Sc2Au3In2 (R-3m)

This crystal was derived from Sc2Rh3In2 (R-3m) by replacing Rh by Au.

Structure relaxed by r2SCAN in our DFT code. Relaxed separately: the hybrid HSE06 (our DFT code), PBEsol (our DFT code) and the machine-learned potential MACE-MPA-0.

Computing times, on virtual CPUs of a shared AMD EPYC server
Method | k-points | One run
r2SCAN (our DFT code) | 9×9×9 | 93 s on 1 CPU
PBEsol (our DFT code) | 9×9×9 | 63 s on 1 CPU
r2SCAN+SOC (our DFT code) | 9×9×9 | 1.8 min on 2 CPUs
HSE06 (our DFT code) | 7×7×7 | 44 s on 8 CPUs
HSE12s (our DFT code) | 7×7×7 | 49 s on 8 CPUs
MACE-MPA-0 | n/a | under 1 s on 1 CPU
One run is the wall time to compute the 7-atom cell from scratch, at fixed geometry with those k-points, plus any analysis of its bands, orbitals and charges, which differs between methods.

HSE06 tends to make a metal's bands too wide and its moments too large, so a GGA is often nearer to measurement. The density of states is a broadened average over interpolated bands, and can be 20% or more from the value at the Fermi level itself.

{"space_group": "R-3m (No. 166, hexagonal axes)", "abc_angstrom": [4.66, 4.66, 23.689], "angles": [90, 90, 120], "sites": [["Sc", "6c", 0, 0, 0.3789], ["Au", "3a", 0, 0, 0], ["Au", "6c", 0, 0, 0.2534], ["In", "6c", 0, 0, 0.1313]]}

Property | r2SCAN | HSE06 | PBEsol | MACE-MPA-0
Formation energy (eV/atom) | −0.609 | −0.574 | −0.564 | −0.550
Volume per atom (Å³) | 21.22 | 21.35 | 20.71 | 21.59
Bulk modulus (GPa) | n/a | n/a | 92 | 71
Density of states at E_F (states/eV per atom) | 0.52 | 0.45 | 0.56 | n/a
Shear modulus (GPa) | n/a | n/a | 16 | 17
Debye temperature from elasticity (K) | n/a | n/a | 152 | 157
Highest phonon at Γ (cm⁻¹) | n/a | n/a | 223 | 183

It has no band gap in r2SCAN. It has none in HSE06 or HSE12s either.

At 0 K, PBEsol finds an imaginary vibration in a supercell of 448 atoms, which may only come from too few k-points, though PBEsol in the program VASP finds no imaginary vibration at the zone centre.